Relaxed structures from a DFT study of H on P's site in InP (F-43m)

They can include metastable forms and reference structures, such as a clean host or a free molecule. Learned potentials proposed many of the starting structures, and made any amorphous part.

A periodic cell (HIn27P26, charge +2), relaxed in r2SCAN+rVV10:
54
Lattice="-8.8286 0 8.8286 0 8.8286 8.8286 -8.8286 8.8286 0" pbc="T T T"
In -5.895 2.949 2.951
In -2.954 5.899 2.951
In -0.277 3.223 3.217
In -5.598 8.546 3.253
P -4.421 4.421 4.42
P -7.405 7.327 4.448
P -10.333 10.273 4.454
In -2.987 2.97 5.936
In -5.875 5.864 5.931
In -0.024 5.933 5.939
In -2.911 8.816 5.935
In -8.813 8.858 5.939
In -5.906 11.763 5.938
P -7.419 4.407 7.345
P -10.314 7.36 7.343
P -4.417 7.358 7.381
P -13.274 10.256 7.358
P -7.362 10.31 7.403
P -10.313 13.252 7.383
In -5.99 2.873 8.744
In -8.75 0.11 8.761
In -8.823 5.934 8.821
In -5.889 8.83 8.847
In -11.739 8.856 8.823
In -2.992 11.761 8.818
In -5.917 14.682 8.817
In -8.844 11.787 8.85
In -11.777 14.729 8.853
H -16.187 10.322 9.425
P -13.247 7.348 10.248
P -10.33 4.432 10.251
P -7.369 7.368 10.307
P -10.3 10.301 10.312
P -4.432 10.311 10.306
P -13.336 13.164 10.261
P -7.359 13.239 10.309
P -10.224 16.277 10.272
In -5.895 5.891 11.732
In -2.952 8.842 11.73
In -11.78 11.787 11.73
In -8.843 14.719 11.728
In -8.832 8.839 11.778
P -10.306 7.359 13.248
P -7.365 10.307 13.236
P -10.328 13.268 13.199
P -13.234 16.176 13.19
P -13.208 10.347 13.289
P -16.157 13.274 13.289
In -5.876 8.818 14.645
In -8.859 11.798 14.647
In -11.779 14.732 14.686
P -10.291 10.356 16.183
P -13.238 13.261 16.171
P -16.146 16.219 16.19

A periodic cell (HIn27P26, charge +2), relaxed in HSE06:
54
Lattice="-8.8286 0 8.8286 0 8.8286 8.8286 -8.8286 8.8286 0" pbc="T T T"
In -2.974 2.953 0.022
In -2.934 0.042 2.953
In -5.871 2.921 2.956
In -2.901 5.837 2.972
In -5.571 8.516 3.256
P -10.205 10.328 4.342
P -4.403 4.386 4.427
P -7.38 7.309 4.454
In -5.877 0.042 5.893
In -8.805 2.953 5.854
In -5.857 5.838 5.93
In -0.017 5.844 5.859
In -11.762 5.917 5.894
In -2.938 8.817 5.892
In -8.817 8.867 5.895
In -11.761 11.751 5.892
In -5.897 11.782 5.931
P -10.307 7.405 7.35
P -7.395 4.416 7.379
P -4.406 7.35 7.366
P -13.313 10.331 7.448
P -7.342 10.292 7.374
P -10.296 13.216 7.362
In -0.299 8.521 8.53
In -8.84 5.95 8.816
In -5.883 8.823 8.84
In -11.763 8.868 8.837
In -8.826 11.754 8.831
In -11.795 14.674 8.815
In -5.949 3.039 8.912
In -5.897 14.663 8.852
P -10.279 4.417 10.26
P -13.203 7.309 10.274
P -7.349 7.36 10.309
P -10.284 10.292 10.313
P -4.412 10.29 10.301
H -16.182 11.176 10.311
P -7.346 13.197 10.309
P -10.319 16.142 10.346
P -13.244 13.251 10.356
In -8.743 3.039 11.703
In -5.857 5.954 11.8
In -8.818 8.823 11.774
In -11.725 11.781 11.761
In -8.799 14.662 11.761
P -10.294 7.352 13.249
P -7.355 10.291 13.244
P -16.131 13.251 13.24
P -13.217 10.349 13.268
P -10.301 13.256 13.258
P -13.216 16.234 13.27
P -10.313 10.349 16.171
P -13.227 13.256 16.183
P -16.144 16.141 16.162

A periodic cell (HIn27P26, charge +1, net moment 1 μB), relaxed in HSE06:
54
Lattice="-8.8286 0 8.8286 0 8.8286 8.8286 -8.8286 8.8286 0" pbc="T T T"
In -5.875 5.894 0.027
In -8.8 5.927 2.942
In -5.893 2.945 2.951
In -2.971 5.901 2.963
In -0.188 3.147 3.217
P -4.415 4.399 4.433
P -7.325 7.374 4.425
P -10.311 10.248 4.475
In -11.75 5.891 5.888
In -5.876 5.874 5.912
In -8.784 8.805 5.935
In -2.942 8.793 5.905
In -11.803 11.779 5.938
In -8.842 14.731 5.928
In -5.849 11.754 5.952
P -7.376 4.376 7.377
P -10.284 7.341 7.382
P -4.41 7.335 7.389
P -13.247 10.225 7.376
P -7.348 10.299 7.397
P -10.3 13.233 7.387
In -8.76 0.107 8.719
In -8.806 5.885 8.848
In -14.762 11.676 8.791
In -2.955 11.756 8.829
In -11.745 8.805 8.868
In -5.878 8.821 8.85
In -8.821 11.776 8.861
In -11.754 14.721 8.862
H -16.332 10.243 9.346
P -10.3 4.399 10.301
P -13.268 7.385 10.331
P -7.353 7.352 10.319
P -10.293 10.296 10.319
P -4.415 10.301 10.313
P -13.288 13.165 10.295
P -7.348 13.252 10.315
P -10.203 16.266 10.268
In -2.927 8.829 11.738
In -5.87 5.882 11.753
In -8.828 8.828 11.785
In -14.699 8.93 11.813
In -11.761 11.773 11.788
P -7.355 10.295 13.248
P -10.287 13.273 13.217
P -13.208 16.166 13.214
P -10.295 7.339 13.252
P -13.198 10.322 13.301
P -16.123 13.257 13.307
In -5.874 8.799 14.666
In -8.846 11.784 14.684
P -10.323 10.323 16.152
P -13.222 13.268 16.211
P -16.15 16.181 16.183

A periodic cell (HIn27P26), relaxed in HSE06:
54
Lattice="-8.8286 0 8.8286 0 8.8286 8.8286 -8.8286 8.8286 0" pbc="T T T"
In -8.741 8.66 0.085
In -5.879 2.957 2.948
In -5.955 8.62 2.868
In -2.886 0.101 2.969
P -10.148 10.464 4.264
P -4.403 4.419 4.423
P -7.402 7.308 4.461
In -8.852 8.919 5.823
In -5.857 0.099 5.941
In -8.827 2.956 5.938
In -11.775 5.922 5.88
In -5.858 5.893 5.913
In -11.763 11.772 5.891
P -10.344 7.476 7.31
P -7.354 10.33 7.332
P -7.387 4.485 7.375
P -4.408 7.4 7.361
P -10.296 13.258 7.357
P -13.39 10.465 7.506
In -11.715 2.954 8.826
In -2.955 5.904 8.815
In -8.876 6.009 8.777
In -11.831 8.921 8.8
In -5.888 8.881 8.828
In -8.827 11.785 8.825
In -6.214 3.047 9.135
P -13.191 7.308 10.249
P -10.279 4.484 10.266
P -7.36 7.407 10.294
H -16.145 8.96 10.338
P -10.32 10.33 10.298
P -4.39 10.334 10.295
P -7.352 13.246 10.301
P -13.272 13.31 10.321
P -10.322 16.159 10.362
In -8.521 3.048 11.441
In -11.742 5.892 11.796
In -5.844 6.011 11.809
In -8.824 8.881 11.766
In -11.832 11.779 11.757
In -8.855 14.66 11.809
P -13.34 10.238 13.142
P -10.292 7.399 13.245
P -16.16 13.311 13.21
P -7.359 10.334 13.265
P -10.342 13.198 13.273
P -13.202 16.305 13.28
In -14.724 11.78 14.649
In -8.838 5.903 14.697
In -11.773 8.877 14.708
P -13.208 13.198 16.142
P -16.123 16.157 16.16
P -10.206 10.24 16.275
In -14.674 14.66 17.626

A periodic cell (HIn27P26, charge -1, net moment 1 μB), relaxed in HSE06:
54
Lattice="-8.8286 0 8.8286 0 8.8286 8.8286 -8.8286 8.8286 0" pbc="T T T"
In -6 8.81 2.836
In -5.882 2.954 2.943
In -11.7 8.892 2.943
P -10.145 10.429 4.263
P -4.401 4.41 4.423
P -7.356 7.326 4.436
In -8.832 8.884 5.816
In -8.836 2.963 5.935
In -11.771 5.921 5.882
In -5.875 5.883 5.911
In -11.767 11.748 5.887
In -14.707 8.891 5.951
P -10.333 7.463 7.324
P -7.353 10.324 7.332
P -10.305 13.244 7.349
P -7.371 4.45 7.395
P -4.404 7.385 7.35
P -13.391 10.429 7.509
In -11.714 2.962 8.82
In -14.688 5.882 8.808
In -2.959 5.893 8.824
In -8.87 5.974 8.786
In -11.841 8.886 8.825
In -5.88 8.868 8.822
In -8.827 11.784 8.826
In -17.524 8.841 8.946
In -6.25 2.957 9.176
P -10.252 4.444 10.289
P -13.222 7.332 10.302
P -7.358 7.396 10.296
H -16.162 9.051 10.32
P -10.322 10.325 10.3
P -4.387 10.326 10.294
P -13.288 13.28 10.306
P -7.354 13.254 10.3
P -10.304 16.175 10.3
In -8.466 2.957 11.417
In -11.743 5.883 11.777
In -5.843 5.982 11.808
In -8.832 8.869 11.773
In -11.827 11.792 11.768
In -8.849 14.711 11.791
P -10.303 7.384 13.249
P -13.308 10.259 13.176
P -16.169 13.286 13.2
P -7.359 10.326 13.266
P -10.322 13.226 13.259
P -13.205 16.296 13.274
In -8.83 5.893 14.694
In -11.773 8.899 14.708
In -14.712 11.793 14.659
P -10.236 10.254 16.244
P -13.219 13.226 16.164
P -16.176 16.169 16.174

A periodic cell (HIn27P26, charge -2), relaxed in HSE06:
54
Lattice="-8.8286 0 8.8286 0 8.8286 8.8286 -8.8286 8.8286 0" pbc="T T T"
In -5.882 2.976 2.922
In -8.865 5.957 2.931
In -11.687 8.865 2.913
In -6.19 9.095 2.952
P -10.174 10.375 4.308
P -4.389 4.426 4.398
P -7.384 7.352 4.459
In -5.863 0.022 5.886
In -8.85 3.006 5.873
In -11.766 5.927 5.901
In -5.869 5.914 5.871
In -8.863 8.85 5.883
In -11.777 11.742 5.868
P -7.382 4.487 7.329
P -10.322 13.236 7.349
P -10.343 7.425 7.403
P -4.403 7.379 7.357
P -7.352 10.33 7.353
P -13.373 10.381 7.451
In -8.871 5.904 8.84
In -5.873 8.868 8.831
In -17.439 8.953 8.814
In -8.83 11.797 8.839
In -11.644 3 8.878
In -2.989 5.865 8.85
In -14.672 5.972 8.856
In -11.873 8.87 8.867
In -6.402 2.802 9.004
H -16.208 8.959 10.225
P -13.378 13.178 10.22
P -10.28 16.229 10.205
P -7.35 7.38 10.301
P -10.336 10.337 10.308
P -4.371 10.338 10.291
P -7.359 13.294 10.297
P -10.129 4.347 10.423
P -13.313 7.459 10.418
In -17.074 11.542 11.571
In -11.742 5.897 11.713
In -8.835 8.865 11.764
In -11.868 11.812 11.762
In -14.668 14.741 11.772
P -10.302 7.373 13.235
P -7.355 10.333 13.241
P -16.13 13.271 13.25
P -10.342 13.271 13.21
P -13.191 16.245 13.221
P -13.25 10.293 13.274
In -8.839 5.87 14.678
In -11.745 8.88 14.727
In -14.654 11.829 14.744
P -16.163 16.145 16.112
P -10.244 10.305 16.198
P -13.183 13.272 16.254

A periodic cell (HIn27P26, charge +1, net moment 1 μB), relaxed in HSE06:
54
Lattice="-8.8286 0 8.8286 0 8.8286 8.8286 -8.8286 8.8286 0" pbc="T T T"
In -5.876 5.892 0.022
In -8.797 5.922 2.943
In -2.973 5.902 2.965
In -0.201 3.156 3.208
P -4.417 4.393 4.428
P -7.323 7.371 4.424
P -10.314 10.253 4.47
In -11.75 5.889 5.884
In -5.871 5.872 5.909
In -8.782 8.809 5.925
In -2.939 8.79 5.905
In -11.807 11.78 5.939
In -5.85 11.756 5.944
In -8.848 14.735 5.93
P -7.37 4.37 7.381
P -10.279 7.339 7.368
P -4.412 7.337 7.389
P -13.248 10.225 7.373
P -7.346 10.298 7.389
P -10.299 13.228 7.386
In -8.77 0.103 8.736
In -8.805 5.887 8.841
In -5.883 8.821 8.845
In -14.754 11.676 8.809
In -2.961 11.756 8.822
In -11.733 8.804 8.855
In -8.82 11.772 8.855
In -11.756 14.72 8.856
H -16.328 10.235 9.396
P -10.306 4.404 10.292
P -7.354 7.35 10.317
P -13.253 7.379 10.317
P -10.29 10.293 10.316
P -4.42 10.301 10.306
P -13.28 13.171 10.306
P -7.348 13.248 10.31
P -10.215 16.258 10.28
In -2.937 8.834 11.739
In -5.874 5.885 11.757
In -8.825 8.831 11.782
In -14.685 8.921 11.803
In -11.751 11.773 11.79
In -5.895 11.771 11.775
P -10.293 7.342 13.247
P -7.354 10.293 13.248
P -10.282 13.271 13.219
P -13.209 16.166 13.216
P -13.193 10.323 13.299
P -16.133 13.256 13.303
In -5.876 8.798 14.667
In -8.843 11.782 14.687
P -10.321 10.322 16.154
P -13.224 13.269 16.204
P -16.156 16.183 16.187

A periodic cell (HIn27P26, charge -4), relaxed in HSE06:
54
Lattice="-8.8286 0 8.8286 0 8.8286 8.8286 -8.8286 8.8286 0" pbc="T T T"
In -6.41 9.1 2.706
In -11.718 8.834 2.953
P -10.233 10.378 4.323
P -4.43 4.435 4.399
P -7.421 7.33 4.453
In -2.931 2.93 5.83
In -5.931 5.903 5.892
In -8.924 8.817 5.859
P -13.296 10.363 7.315
P -7.371 4.407 7.377
P -10.357 7.353 7.404
P -4.436 7.391 7.354
P -7.422 10.311 7.35
P -10.352 13.287 7.354
In -14.688 5.915 8.825
In -11.936 8.815 8.832
In -5.924 8.856 8.831
In -8.903 11.791 8.833
In -11.651 2.934 8.858
In -8.892 5.826 8.86
In -2.966 5.954 8.888
In -15.001 11.603 9.008
In -17.174 9.126 9.174
H -14.391 10.278 10.22
P -10.251 16.267 10.249
P -7.405 7.365 10.308
P -10.409 10.307 10.294
P -4.41 10.308 10.308
P -13.328 13.267 10.253
P -7.406 13.265 10.298
P -10.192 4.31 10.436
P -13.345 7.387 10.394
In -17.106 11.499 11.521
In -11.772 5.885 11.693
In -8.909 8.848 11.772
In -11.95 11.761 11.79
In -5.92 11.789 11.765
In -14.74 14.711 11.8
In -8.922 14.744 11.799
P -13.391 10.212 13.205
P -7.393 10.298 13.247
P -10.36 13.183 13.246
P -13.229 16.185 13.235
P -10.365 7.377 13.264
P -16.233 13.286 13.275
In -8.824 5.957 14.744
In -11.796 8.966 14.735
In -14.73 11.79 14.683
In -11.799 14.684 14.741
In -14.711 17.641 14.719
In -8.889 11.748 14.788
P -13.232 13.178 16.234
P -16.182 16.213 16.213
P -10.198 10.18 16.307

A periodic cell (HIn27P26, charge -3, net moment 1 μB), relaxed in HSE06:
54
Lattice="-8.8286 0 8.8286 0 8.8286 8.8286 -8.8286 8.8286 0" pbc="T T T"
In -6.281 8.932 2.65
In -11.785 8.811 2.975
P -4.439 4.435 4.425
P -10.294 10.33 4.371
P -7.389 7.322 4.463
In -2.928 2.962 5.865
In -5.927 5.891 5.929
In -8.891 8.807 5.862
In -8.883 2.888 5.996
P -4.41 7.389 7.349
P -13.261 10.336 7.344
P -7.396 10.301 7.332
P -10.289 13.289 7.338
P -7.366 4.385 7.418
P -10.342 7.333 7.368
In -2.872 6.001 8.844
In -11.843 8.809 8.828
In -5.909 8.846 8.819
In -8.855 11.789 8.825
In -8.886 5.851 8.858
In -14.763 11.748 8.956
In -17.254 9.161 9.338
P -10.329 4.391 10.35
P -13.299 7.362 10.317
P -7.384 7.359 10.301
P -10.346 10.304 10.293
P -4.427 10.303 10.311
P -13.183 13.332 10.272
P -7.388 13.27 10.304
P -10.247 16.272 10.322
H -14.774 10.608 10.416
In -17.48 11.499 11.418
In -11.8 5.925 11.755
In -8.866 8.841 11.781
In -11.876 11.748 11.796
In -5.917 11.789 11.775
In -14.732 14.686 11.772
In -8.897 14.724 11.825
P -13.354 10.174 13.148
P -16.257 13.161 13.13
P -10.325 7.373 13.269
P -7.381 10.304 13.27
P -10.327 13.172 13.278
P -13.281 16.168 13.266
In -14.735 11.738 14.606
In -11.774 8.952 14.727
In -17.586 14.742 14.685
In -11.812 14.667 14.727
In -14.745 17.639 14.761
P -13.292 13.171 16.175
P -10.207 10.166 16.34
P -16.25 16.256 16.255
In -11.729 11.752 17.631
In -14.721 14.742 17.612

A periodic cell (HIn27P26, charge +2), relaxed in DD-RSH-CAM:
54
Lattice="-8.8286 0 8.8286 0 8.8286 8.8286 -8.8286 8.8286 0" pbc="T T T"
In -2.975 2.953 0.023
In -2.933 0.044 2.953
In -5.87 2.921 2.957
In -2.901 5.836 2.969
In -5.587 8.531 3.24
P -10.202 10.331 4.338
P -4.402 4.387 4.428
P -7.381 7.311 4.452
In -5.877 0.044 5.894
In -8.803 2.953 5.853
In -5.859 5.837 5.93
In -0.015 5.843 5.858
In -11.762 5.918 5.894
In -2.938 8.823 5.892
In -8.817 8.869 5.894
In -11.761 11.747 5.892
In -5.898 11.782 5.931
P -10.307 7.408 7.349
P -7.395 4.412 7.383
P -4.405 7.351 7.364
P -7.342 10.292 7.375
P -10.297 13.217 7.361
P -13.317 10.334 7.451
In -0.282 8.537 8.546
In -8.841 5.95 8.815
In -5.882 8.82 8.84
In -11.764 8.869 8.837
In -8.828 11.754 8.829
In -11.795 14.673 8.818
In -5.961 3.026 8.924
In -5.898 14.663 8.853
P -10.274 4.413 10.26
P -13.205 7.311 10.272
P -7.349 7.358 10.309
P -10.283 10.291 10.313
P -4.412 10.29 10.301
H -16.182 11.16 10.311
P -7.346 13.194 10.309
P -10.317 16.145 10.348
P -13.249 13.247 10.355
In -8.731 3.026 11.691
In -5.856 5.954 11.802
In -8.818 8.821 11.774
In -11.725 11.781 11.76
In -8.798 14.661 11.76
P -7.355 10.29 13.243
P -16.132 13.248 13.236
P -10.296 7.352 13.25
P -13.222 10.353 13.264
P -10.301 13.257 13.259
P -13.215 16.237 13.271
P -10.31 10.352 16.175
P -13.226 13.257 16.183
P -16.142 16.143 16.164

A periodic cell (HIn27P26), relaxed in DD-RSH-CAM:
54
Lattice="-8.8286 0 8.8286 0 8.8286 8.8286 -8.8286 8.8286 0" pbc="T T T"
In -8.73 8.672 0.096
In -5.879 2.957 2.947
In -5.964 8.628 2.86
In -2.884 0.103 2.969
P -10.145 10.47 4.262
P -4.402 4.418 4.424
P -7.401 7.31 4.461
In -8.853 8.921 5.821
In -5.857 0.102 5.943
In -8.827 2.955 5.942
In -11.775 5.921 5.879
In -5.857 5.892 5.914
In -11.762 11.768 5.891
P -10.346 7.479 7.308
P -7.354 10.33 7.332
P -7.383 4.481 7.379
P -4.406 7.402 7.36
P -10.297 13.257 7.357
P -13.392 10.471 7.508
In -11.712 2.952 8.826
In -2.955 5.904 8.816
In -8.878 6.008 8.775
In -11.833 8.923 8.8
In -5.888 8.88 8.829
In -8.827 11.784 8.826
In -6.219 3.032 9.139
P -10.275 4.48 10.27
P -13.191 7.31 10.25
P -7.36 7.404 10.294
H -16.147 8.965 10.336
P -10.321 10.33 10.299
P -4.39 10.334 10.294
P -7.352 13.248 10.301
P -13.276 13.306 10.316
P -10.32 16.162 10.361
In -8.516 3.033 11.436
In -11.741 5.891 11.796
In -5.842 6.01 11.811
In -8.824 8.88 11.766
In -11.836 11.778 11.757
In -8.856 14.661 11.81
P -13.344 10.235 13.137
P -10.293 7.401 13.246
P -16.165 13.307 13.205
P -7.36 10.334 13.265
P -10.343 13.196 13.274
P -13.201 16.309 13.282
In -14.725 11.779 14.646
In -8.838 5.903 14.697
In -11.773 8.883 14.708
P -13.208 13.195 16.141
P -16.125 16.161 16.162
P -10.201 10.236 16.279
In -14.673 14.661 17.625

A periodic cell (HIn27P26, charge -1, net moment 1 μB), relaxed in DD-RSH-CAM:
54
Lattice="-8.8286 0 8.8286 0 8.8286 8.8286 -8.8286 8.8286 0" pbc="T T T"
In -5.99 8.809 2.846
In -5.883 2.955 2.942
In -11.704 8.892 2.943
P -10.145 10.427 4.263
P -4.401 4.409 4.423
P -7.36 7.327 4.438
In -8.831 8.885 5.821
In -8.835 2.964 5.934
In -11.771 5.919 5.882
In -5.872 5.885 5.909
In -14.708 8.891 5.947
In -11.767 11.747 5.887
P -10.334 7.46 7.324
P -7.351 10.327 7.333
P -7.369 4.452 7.393
P -4.405 7.386 7.35
P -10.304 13.242 7.35
P -13.391 10.427 7.509
In -11.716 2.962 8.821
In -14.688 5.88 8.808
In -2.958 5.895 8.82
In -8.869 5.973 8.787
In -11.836 8.887 8.825
In -5.881 8.867 8.822
In -8.826 11.783 8.827
In -17.534 8.838 8.935
In -6.246 2.954 9.171
P -10.254 4.445 10.291
P -13.221 7.333 10.299
P -7.357 7.397 10.297
H -16.165 9.049 10.318
P -10.32 10.327 10.303
P -4.39 10.328 10.293
P -13.285 13.281 10.304
P -7.354 13.254 10.3
P -10.305 16.175 10.303
In -8.469 2.954 11.422
In -11.744 5.884 11.78
In -5.843 5.98 11.807
In -8.832 8.867 11.773
In -11.826 11.794 11.769
In -8.849 14.709 11.791
P -10.303 7.386 13.248
P -13.304 10.263 13.18
P -16.171 13.287 13.203
P -7.36 10.327 13.263
P -10.322 13.227 13.259
P -13.204 16.293 13.274
In -8.835 5.895 14.695
In -11.773 8.895 14.708
In -14.711 11.795 14.661
P -10.24 10.257 16.24
P -13.219 13.227 16.164
P -16.173 16.168 16.172

A periodic cell (HIn27P26, charge -2), relaxed in DD-RSH-CAM:
54
Lattice="-8.8286 0 8.8286 0 8.8286 8.8286 -8.8286 8.8286 0" pbc="T T T"
In -5.883 2.976 2.922
In -8.866 5.96 2.93
In -11.684 8.866 2.912
In -6.19 9.1 2.947
P -10.173 10.382 4.305
P -4.388 4.426 4.397
P -7.38 7.355 4.455
In -8.85 3.007 5.875
In -11.766 5.926 5.902
In -5.867 5.914 5.87
In -14.69 8.851 5.888
In -8.864 8.851 5.881
In -11.777 11.74 5.868
P -7.377 4.485 7.332
P -7.352 10.331 7.35
P -10.323 13.235 7.349
P -10.344 7.426 7.405
P -4.401 7.38 7.358
P -13.375 10.387 7.454
In -8.872 5.9 8.842
In -5.874 8.868 8.831
In -17.436 8.961 8.818
In -8.829 11.797 8.839
In -11.64 3.001 8.882
In -2.99 5.863 8.852
In -14.671 5.976 8.858
In -11.876 8.871 8.868
In -6.407 2.79 9.007
H -16.202 8.948 10.231
P -13.385 13.171 10.211
P -10.277 16.234 10.199
P -7.35 7.378 10.3
P -10.337 10.338 10.309
P -4.37 10.339 10.29
P -7.359 13.296 10.296
P -10.123 4.342 10.433
P -13.316 7.464 10.424
In -17.074 11.534 11.568
In -11.741 5.896 11.71
In -8.835 8.865 11.764
In -11.871 11.813 11.76
In -14.666 14.738 11.772
P -10.304 7.372 13.233
P -7.355 10.334 13.243
P -16.136 13.269 13.246
P -10.342 13.271 13.207
P -13.19 16.246 13.22
P -13.252 10.291 13.272
In -8.842 5.87 14.677
In -11.745 8.881 14.727
In -14.653 11.831 14.741
P -16.167 16.148 16.114
P -10.244 10.305 16.199
P -13.183 13.271 16.257

A periodic cell (HIn27P26, charge +1, net moment 1 μB), relaxed in DD-RSH-CAM:
54
Lattice="-8.8286 0 8.8286 0 8.8286 8.8286 -8.8286 8.8286 0" pbc="T T T"
In -5.875 5.891 0.025
In -8.797 5.927 2.94
In -5.893 2.944 2.952
In -2.972 5.901 2.957
In -0.18 3.138 3.197
P -4.414 4.4 4.432
P -7.318 7.38 4.415
P -10.311 10.249 4.47
In -11.751 5.888 5.883
In -5.879 5.872 5.911
In -8.78 8.807 5.927
In -2.939 8.793 5.906
In -11.806 11.774 5.942
In -5.85 11.752 5.943
In -8.84 14.733 5.932
P -7.372 4.367 7.385
P -10.281 7.338 7.371
P -4.41 7.333 7.387
P -13.254 10.223 7.384
P -7.346 10.299 7.391
P -10.301 13.232 7.387
In -8.753 0.117 8.739
In -8.803 5.885 8.844
In -5.879 8.82 8.846
In -14.767 11.667 8.817
In -2.96 11.754 8.825
In -11.738 8.802 8.861
In -8.821 11.773 8.857
In -11.753 14.722 8.864
H -16.334 10.239 9.38
P -10.3 4.399 10.293
P -13.269 7.39 10.325
P -7.354 7.353 10.317
P -10.293 10.296 10.318
P -4.419 10.301 10.31
P -13.285 13.166 10.297
P -7.348 13.249 10.313
P -10.203 16.267 10.271
In -2.931 8.829 11.736
In -5.873 5.881 11.752
In -8.828 8.828 11.785
In -14.707 8.945 11.789
In -11.758 11.771 11.789
P -7.355 10.294 13.249
P -10.283 13.273 13.216
P -13.21 16.165 13.213
P -10.295 7.337 13.25
P -13.199 10.316 13.294
P -16.127 13.257 13.303
In -5.875 8.797 14.668
In -8.844 11.782 14.687
P -10.32 10.321 16.157
P -13.225 13.267 16.204
P -16.152 16.186 16.191

A periodic cell (HIn27P26, charge -4), relaxed in DD-RSH-CAM:
54
Lattice="-8.8286 0 8.8286 0 8.8286 8.8286 -8.8286 8.8286 0" pbc="T T T"
In -11.72 8.835 2.951
P -10.227 10.378 4.319
P -4.434 4.44 4.405
P -7.412 7.339 4.443
In -2.93 2.93 5.827
In -5.938 5.904 5.894
In -8.922 8.812 5.861
P -4.432 7.387 7.349
P -7.421 10.31 7.349
P -13.301 10.373 7.313
P -7.362 4.398 7.383
P -10.367 7.361 7.414
P -10.354 13.287 7.354
In -14.689 5.913 8.827
In -11.946 8.826 8.84
In -5.923 8.851 8.824
In -8.9 11.793 8.831
In -11.654 2.929 8.86
In -8.887 5.83 8.855
In -2.966 5.953 8.891
In -15.006 11.592 9.022
In -17.176 9.125 9.175
H -14.387 10.279 10.219
P -13.334 13.264 10.248
P -10.246 16.271 10.248
P -7.402 7.367 10.308
P -10.402 10.31 10.294
P -4.419 10.305 10.308
P -7.406 13.265 10.3
P -10.184 4.308 10.432
P -13.349 7.387 10.4
In -15.232 9.108 11.528
In -17.106 11.5 11.521
In -11.772 5.878 11.692
In -8.908 8.845 11.775
In -11.956 11.754 11.783
In -5.919 11.791 11.769
In -14.74 14.711 11.799
In -8.919 14.744 11.8
P -13.395 10.208 13.205
P -7.393 10.298 13.246
P -10.364 13.176 13.238
P -13.228 16.186 13.235
P -10.369 7.375 13.266
P -16.237 13.283 13.273
In -8.826 5.956 14.746
In -11.796 8.967 14.736
In -14.729 11.79 14.683
In -11.794 14.684 14.739
In -14.712 17.642 14.719
In -8.886 11.75 14.785
P -13.228 13.18 16.235
P -16.186 16.217 16.216
P -10.191 10.181 16.309

A periodic cell (HIn27P26, charge -3, net moment 1 μB), relaxed in DD-RSH-CAM:
54
Lattice="-8.8286 0 8.8286 0 8.8286 8.8286 -8.8286 8.8286 0" pbc="T T T"
In -6.285 8.935 2.65
In -11.783 8.811 2.975
P -4.438 4.436 4.424
P -10.288 10.338 4.364
P -7.386 7.326 4.461
In -2.927 2.962 5.865
In -5.927 5.892 5.929
In -8.892 8.808 5.86
In -8.885 2.886 5.999
P -4.409 7.391 7.346
P -13.266 10.341 7.347
P -7.397 10.302 7.33
P -10.288 13.291 7.337
P -7.366 4.385 7.418
P -10.343 7.334 7.369
In -11.724 2.922 8.802
In -2.871 6.003 8.843
In -11.846 8.81 8.828
In -5.909 8.847 8.818
In -8.855 11.79 8.825
In -8.887 5.848 8.859
In -14.775 11.743 8.963
In -17.248 9.161 9.335
P -13.303 7.367 10.323
P -7.385 7.359 10.301
P -10.348 10.305 10.293
P -4.426 10.304 10.31
P -13.186 13.33 10.266
P -7.388 13.274 10.304
P -10.241 16.28 10.316
P -10.325 4.386 10.358
H -14.761 10.601 10.435
In -17.467 11.494 11.41
In -11.8 5.926 11.755
In -8.867 8.841 11.782
In -11.881 11.746 11.796
In -5.917 11.79 11.774
In -14.733 14.683 11.771
In -8.899 14.727 11.825
P -13.36 10.166 13.143
P -16.263 13.156 13.125
P -10.327 7.374 13.272
P -7.381 10.306 13.271
P -10.327 13.168 13.276
P -13.283 16.168 13.266
In -14.735 11.736 14.602
In -11.773 8.955 14.727
In -17.584 14.741 14.683
In -11.812 14.665 14.727
In -14.747 17.639 14.763
P -13.294 13.168 16.176
P -10.201 10.157 16.346
P -16.257 16.26 16.258
In -14.721 14.746 17.611

A periodic cell (HIn27P26, charge +2), relaxed in HSE06:
54
Lattice="-8.8286 0 8.8286 0 8.8286 8.8286 -8.8286 8.8286 0" pbc="T T T"
In -5.898 2.948 2.95
In -2.953 5.898 2.957
In -0.299 3.247 3.246
In -5.58 8.529 3.273
P -4.425 4.418 4.419
P -7.399 7.324 4.456
P -10.338 10.273 4.459
In -2.987 2.974 5.936
In -5.873 5.859 5.936
In -0.025 5.934 5.936
In -2.908 8.819 5.937
In -8.814 8.855 5.938
In -5.907 11.762 5.941
P -7.426 4.409 7.343
P -10.316 7.361 7.344
P -13.266 10.249 7.348
P -4.422 7.367 7.378
P -7.362 10.306 7.398
P -10.306 13.251 7.383
In -8.767 0.088 8.74
In -5.968 2.889 8.72
In -8.827 5.934 8.822
In -2.953 5.898 8.842
In -5.891 8.833 8.85
In -11.74 8.853 8.826
In -8.84 11.783 8.848
In -2.99 11.765 8.818
In -5.914 14.684 8.82
H -16.189 10.323 9.413
P -10.332 4.436 10.257
P -13.242 7.345 10.256
P -7.373 7.369 10.306
P -10.3 10.302 10.31
P -4.43 10.315 10.304
P -13.33 13.169 10.267
P -7.359 13.24 10.307
P -10.233 16.268 10.274
In -5.897 5.893 11.732
In -2.953 8.843 11.73
In -11.782 11.782 11.733
In -8.838 14.721 11.729
In -8.831 8.842 11.778
P -10.304 7.365 13.247
P -7.366 10.308 13.24
P -10.332 13.273 13.192
P -13.228 16.17 13.188
P -13.209 10.343 13.296
P -16.155 13.279 13.294
In -5.873 8.814 14.639
In -8.864 11.802 14.643
In -11.778 14.73 14.689
P -10.293 10.361 16.18
P -13.241 13.262 16.173
P -16.142 16.212 16.182
